Crystal record: Sc3PO7 (R3m)

This crystal was built from Ga3PO7 (R3m) by replacing Ga by Sc.

How was it computed?
LDA: plane-wave DFT (VASP), gave the structure
G0W0@PBE: many-body GW (VASP), at the LDA geometry
SevenNet-0: machine-learned potential, relaxed for itself

Computing times, on virtual CPUs of a shared server
Method | k-points | One run
LDA (VASP) | 5×5×5 | 1.8 min on 1 CPU
HSE06 (VASP) | 3×3×3 | 7.8 min on 6 CPUs
G0W0@PBE (VASP) | 2×2×2 | 7.7 min on 8 CPUs
SevenNet-0 | n/a | under 1 s on 1 CPU
One run is the wall time to compute the 11-atom cell from scratch, at fixed geometry with those k-points, plus any analysis of its bands, orbitals and charges, which differs between methods.

The G0W0@PBE gap is rough, as its k-mesh is coarse. The formation energy's elemental references include orthorhombic P.

Where are the atoms?
{"space_group": "R3m (No. 160, hexagonal axes)", "abc_angstrom": [8.197, 8.197, 7.177], "angles": [90, 90, 120], "sites": [["O", "9b", 0.1027, 0.2053, 0.1802], ["O", "9b", 0.0805, 0.5403, 0.2794], ["O", "3a", 0, 0, 0.8946], ["P", "3a", 0, 0, 0.1141], ["Sc", "9b", 0.5347, 0.0693, 0.048]]}

Sc has 5 O at 1.97 to 2.28 Å; P has 4 O at 1.53 to 1.58 Å.

What does the calculation predict?
Property | Method and value
Band gap (eV) | LDA gives 4.68, G0W0@PBE gives 7.51
Formation energy (eV/atom) | LDA gives −3.516, SevenNet-0 gives −3.188
Volume per atom (Å³) | LDA gives 12.65, SevenNet-0 gives 13.49
Bulk modulus (GPa) | SevenNet-0 gives 109
Harmonic-mean hole mass (m_e) | LDA gives 2.92

In LDA the gap is indirect; the valence edge is mainly O p; the conduction edge is mainly Sc d. TASK in the program GPAW has no result, as it didn't converge within the allowed steps.

What is known of its stability?
At 0 K, SevenNet-0 finds it unstable, with imaginary vibration at the zone centre (down to 30i cm⁻¹).